Monoclinic KCoMo2O8 from first principles

The starting structure is that of CsFeMo2O8 (P-3), with Fe replaced by Co, and Cs replaced by K.

VASP relaxed the atoms and the lattice in PBE+U, with PBE PAW potentials (O, K_sv, Co, Mo_pv), a 520 eV cutoff, Gaussian smearing of 0.05 eV, U = 3.32 eV on Co d, U = 4.38 eV on Mo d and 5×5×3 k-points along the computed cell's own vectors. r2SCAN was run once at that geometry, with no U, from the same starting spins. The spins are collinear and spin–orbit coupling is left out, so no moment has an orbital part. An atom's moment is the part within a sphere round it, so the atoms' moments needn't add up to the cell's. In a test, such moments on V to Ni lay typically 0.2 to 0.4 μB from measured ordered moments. In a test, a search of spin orders like the one below ended with antiparallel spins for three in four known antiferromagnets, and with parallel ones for seven in eight ferromagnets.

Computing times, on virtual CPUs of a shared server
Method | k-points | Work | Runs | Total CPU time
PBE+U (VASP) | 5×5×3 | 1 cell of 12 atoms, relaxed | 38 | 21 h
r2SCAN (VASP) | 5×5×3 | 1 cell of 12 atoms, fixed geometry | 1 | 39 min
A total includes any relaxation, mostly from another method's geometry, and further runs for band edges, spin states, other properties or references, whose cells and meshes can differ.

The PBE+U formation energy is against the pure elements, each relaxed by the same method but with no U on Co or Mo. It includes the fitted corrections of Wang et al. (2021) that the Materials Project uses: −0.687 eV for each O, −1.638 eV for each Co and −3.202 eV for each Mo. In a test on known compounds, such values lay typically 0.05 eV per atom from measured enthalpies, and over 0.18 in one case of ten. It doesn't show whether the crystal is stable against other compounds.

Property | Method and value
Net spin moment of the 12-atom cell | PBE+U gives 4.00 μB, r2SCAN gives 4.00 μB
Formation energy | PBE+U gives −1.943 eV/atom
Volume | PBE+U gives 17.23 Å³ per atom

In PBE+U the state given has parallel spins, and a gap at the computed k-points. Its spins started with sizes of 4 μB on Co and 1 μB on Mo. The crystal was first relaxed from a start with parallel spins, and two other patterns of signs were then tried at that geometry. The first state was taken further. The nearest other had antiparallel spins that cancel, and lay within 1 meV per atom of Co of it, above or below. So small a difference leaves the true order open. The same was done from low starting moments on Co, which ended 12 meV per atom higher, with no moment on Co. While the symmetry was kept, the lowest of these states had partly filled d levels and no gap. So it was relaxed again with no symmetry, which lets the d orbitals fill otherwise. That lowered it by 35 meV per atom, and gave the structure and values here. The orders weren't compared again. Any distortions of under 0.02 Å were then averaged out. The crystal started in the space group P-3 and ended in C2/m. That change may belong to this one state at 0 K, and need not be seen in a sample.

The crystal is monoclinic (C2/m). Its 12-atom cell in extended XYZ format, in Å:
12
Lattice="5.7149 -0.0072 0.0768 -2.8637 4.9601 0 0.0979 0.0565 7.3013" pbc="T T T"
O -0.002 3.299 3.453
O 2.955 1.7 3.903
O 0.096 1.664 1.153
O 1.599 4.224 1.279
O -1.369 4.202 1.153
O 2.857 3.334 6.202
O 1.354 0.775 6.077
O 4.322 0.797 6.202
K 2.902 4.976 3.716
Co 2.951 5.004 7.367
Mo 0.067 3.339 1.733
Mo 2.886 1.659 5.623

Spin moments in μB, in the same order of atoms:
PBE+U: 0.02 0.02 0.08 0.15 0.08 0.08 0.15 0.08 0.00 3.14 0.08 0.08
r2SCAN: 0.02 0.02 0.09 0.17 0.09 0.09 0.17 0.09 0.00 3.10 0.05 0.05